Relaxed structures: Ga2Al2NP3

Biaxial strain was applied to Ga2Al2NP3 in the (100) plane. Positive strain is tensile. Indices refer to the conventional cell of the ordered crystal (Cm). The atoms and the rest of the lattice relaxed, so that the only stress is the imposed one.

Ga2Al2NP3 (Cm), relaxed in HSE06:
{"group": "Cm", "cell": {"a": 12.215, "b": 3.663, "c": 6.369, "beta": 100.5}, "sites": [["Al", "2a", 0.2364, 0, 0.7061], ["Al", "2a", 0.243, 0.5, 0.2917], ["Ga", "2a", 0.0254, 0.5, 0.5075], ["Ga", "2a", 0.4931, 0.5, 0.9994], ["N", "2a", 0.1916, 0.5, 0.5624], ["P", "2a", 0.1881, 0, 0.0621], ["P", "2a", 0.4317, 0, 0.7943], ["P", "2a", 0.4407, 0.5, 0.3265]]}

Ga2Al2NP3 (Cm), relaxed in PBEsol:
{"group": "Cm", "cell": {"a": 12.183, "b": 3.657, "c": 6.357, "beta": 100.61}, "sites": [["Al", "2a", 0.2358, 0, 0.7053], ["Al", "2a", 0.2429, 0.5, 0.2921], ["Ga", "2a", 0.0254, 0.5, 0.5077], ["Ga", "2a", 0.493, 0.5, 0.9992], ["N", "2a", 0.1919, 0.5, 0.5638], ["P", "2a", 0.1882, 0, 0.0616], ["P", "2a", 0.4318, 0, 0.7939], ["P", "2a", 0.441, 0.5, 0.3264]]}

Ga2Al2NP3 (Cm), -1% biaxial strain in the (100) plane, relaxed in HSE06:
{"group": "Cm", "cell": {"a": 12.267, "b": 3.626, "c": 6.306, "beta": 100.39}, "sites": [["Al", "2a", 0.2365, 0, 0.7064], ["Al", "2a", 0.2437, 0.5, 0.292], ["Ga", "2a", 0.0263, 0.5, 0.5079], ["Ga", "2a", 0.4934, 0.5, 0.9992], ["N", "2a", 0.1916, 0.5, 0.5632], ["P", "2a", 0.1874, 0, 0.0615], ["P", "2a", 0.4309, 0, 0.7931], ["P", "2a", 0.4404, 0.5, 0.3267]]}

Ga2Al2NP3 (Cm), -1% biaxial strain in the (100) plane, relaxed in PBEsol:
{"group": "Cm", "cell": {"a": 12.239, "b": 3.62, "c": 6.293, "beta": 100.51}, "sites": [["Al", "2a", 0.236, 0, 0.7058], ["Al", "2a", 0.2437, 0.5, 0.2924], ["Ga", "2a", 0.0263, 0.5, 0.508], ["Ga", "2a", 0.4934, 0.5, 0.999], ["N", "2a", 0.1918, 0.5, 0.5646], ["P", "2a", 0.1874, 0, 0.0611], ["P", "2a", 0.4309, 0, 0.7926], ["P", "2a", 0.4406, 0.5, 0.3266]]}

Ga2Al2NP3 (Cm), -1% biaxial strain in the (100) plane, relaxed in r2SCAN:
{"group": "Cm", "cell": {"a": 12.255, "b": 3.626, "c": 6.304, "beta": 100.37}, "sites": [["Al", "2a", 0.2364, 0, 0.7067], ["Al", "2a", 0.2436, 0.5, 0.2914], ["Ga", "2a", 0.0257, 0.5, 0.5079], ["Ga", "2a", 0.4936, 0.5, 0.9992], ["N", "2a", 0.1916, 0.5, 0.5631], ["P", "2a", 0.1872, 0, 0.0613], ["P", "2a", 0.4311, 0, 0.7941], ["P", "2a", 0.4407, 0.5, 0.3263]]}

Ga2Al2NP3 (Cm), +1% biaxial strain in the (100) plane, relaxed in HSE06:
{"group": "Cm", "cell": {"a": 12.166, "b": 3.7, "c": 6.433, "beta": 100.61}, "sites": [["Al", "2a", 0.2577, 0, 0.7084], ["Al", "2a", 0.2637, 0.5, 0.2941], ["Ga", "2a", 0.0073, 0, 0.0005], ["Ga", "2a", 0.4753, 0, 0.4929], ["N", "2a", 0.3083, 0, 0.4385], ["P", "2a", 0.0589, 0, 0.6736], ["P", "2a", 0.0675, 0.5, 0.2047], ["P", "2a", 0.3113, 0.5, 0.9373]]}

Ga2Al2NP3 (Cm), +1% biaxial strain in the (100) plane, relaxed in PBEsol:
{"group": "Cm", "cell": {"a": 12.129, "b": 3.693, "c": 6.42, "beta": 100.73}, "sites": [["Al", "2a", 0.2578, 0, 0.7082], ["Al", "2a", 0.2643, 0.5, 0.295], ["Ga", "2a", 0.0073, 0, 0.0007], ["Ga", "2a", 0.4755, 0, 0.4927], ["N", "2a", 0.308, 0, 0.4371], ["P", "2a", 0.0587, 0, 0.6737], ["P", "2a", 0.0674, 0.5, 0.2049], ["P", "2a", 0.311, 0.5, 0.9378]]}

Ga2Al2NP3 (Cm), +1% biaxial strain in the (100) plane, relaxed in r2SCAN:
{"group": "Cm", "cell": {"a": 12.157, "b": 3.699, "c": 6.432, "beta": 100.6}, "sites": [["Al", "2a", 0.2577, 0, 0.7089], ["Al", "2a", 0.2638, 0.5, 0.2937], ["Ga", "2a", 0.0071, 0, 0.0006], ["Ga", "2a", 0.4759, 0, 0.4929], ["N", "2a", 0.3083, 0, 0.4385], ["P", "2a", 0.0586, 0, 0.674], ["P", "2a", 0.0673, 0.5, 0.204], ["P", "2a", 0.3114, 0.5, 0.9375]]}

Ga2Al2NP3 (Cm), +2% biaxial strain in the (100) plane, relaxed in HSE06:
{"group": "Cm", "cell": {"a": 12.118, "b": 3.736, "c": 6.497, "beta": 100.73}, "sites": [["Al", "2a", 0.2583, 0, 0.7085], ["Al", "2a", 0.2637, 0.5, 0.2943], ["Ga", "2a", 0.0076, 0, 0.0004], ["Ga", "2a", 0.4761, 0, 0.4933], ["N", "2a", 0.3083, 0, 0.4394], ["P", "2a", 0.0586, 0, 0.6738], ["P", "2a", 0.0668, 0.5, 0.2037], ["P", "2a", 0.3107, 0.5, 0.9366]]}

Ga2Al2NP3 (Cm), +2% biaxial strain in the (100) plane, relaxed in PBEsol:
{"group": "Cm", "cell": {"a": 12.078, "b": 3.73, "c": 6.484, "beta": 100.84}, "sites": [["Al", "2a", 0.2585, 0, 0.7084], ["Al", "2a", 0.2644, 0.5, 0.2953], ["Ga", "2a", 0.0077, 0, 0.0006], ["Ga", "2a", 0.4762, 0, 0.493], ["N", "2a", 0.3079, 0, 0.438], ["P", "2a", 0.0583, 0, 0.6738], ["P", "2a", 0.0666, 0.5, 0.2038], ["P", "2a", 0.3103, 0.5, 0.9371]]}

Ga2Al2NP3 (Cm), +2% biaxial strain in the (100) plane, relaxed in r2SCAN:
{"group": "Cm", "cell": {"a": 12.112, "b": 3.735, "c": 6.496, "beta": 100.72}, "sites": [["Al", "2a", 0.2582, 0, 0.7089], ["Al", "2a", 0.2638, 0.5, 0.2939], ["Ga", "2a", 0.0074, 0, 0.0005], ["Ga", "2a", 0.4766, 0, 0.4933], ["N", "2a", 0.3083, 0, 0.4395], ["P", "2a", 0.0583, 0, 0.6741], ["P", "2a", 0.0666, 0.5, 0.2032], ["P", "2a", 0.3108, 0.5, 0.9367]]}

Ga2Al2NP3 (Cm), +2% biaxial strain in the (100) plane, other dimensions held, relaxed in HSE06:
{"group": "Cm", "cell": {"a": 12.224, "b": 3.736, "c": 6.497, "beta": 100.71}, "sites": [["Al", "2a", 0.2579, 0, 0.7084], ["Al", "2a", 0.2633, 0.5, 0.2937], ["Ga", "2a", 0.0074, 0, 0.0004], ["Ga", "2a", 0.4757, 0, 0.4934], ["N", "2a", 0.3086, 0, 0.4396], ["P", "2a", 0.0587, 0, 0.6738], ["P", "2a", 0.067, 0.5, 0.2042], ["P", "2a", 0.3113, 0.5, 0.9366]]}

Ga2Al2NP3 (Cm), +2% biaxial strain in the (100) plane, other dimensions held, relaxed in PBEsol:
{"group": "Cm", "cell": {"a": 12.191, "b": 3.73, "c": 6.484, "beta": 100.82}, "sites": [["Al", "2a", 0.2581, 0, 0.7082], ["Al", "2a", 0.264, 0.5, 0.2947], ["Ga", "2a", 0.0074, 0, 0.0005], ["Ga", "2a", 0.4758, 0, 0.4931], ["N", "2a", 0.3083, 0, 0.4382], ["P", "2a", 0.0585, 0, 0.6739], ["P", "2a", 0.0668, 0.5, 0.2044], ["P", "2a", 0.3111, 0.5, 0.937]]}

Ga2Al2NP3 (Cm), +2% biaxial strain in the (100) plane, other dimensions held, relaxed in r2SCAN:
{"group": "Cm", "cell": {"a": 12.213, "b": 3.735, "c": 6.496, "beta": 100.7}, "sites": [["Al", "2a", 0.2579, 0, 0.7088], ["Al", "2a", 0.2634, 0.5, 0.2934], ["Ga", "2a", 0.0072, 0, 0.0004], ["Ga", "2a", 0.4762, 0, 0.4934], ["N", "2a", 0.3085, 0, 0.4396], ["P", "2a", 0.0585, 0, 0.6741], ["P", "2a", 0.0668, 0.5, 0.2035], ["P", "2a", 0.3114, 0.5, 0.9367]]}
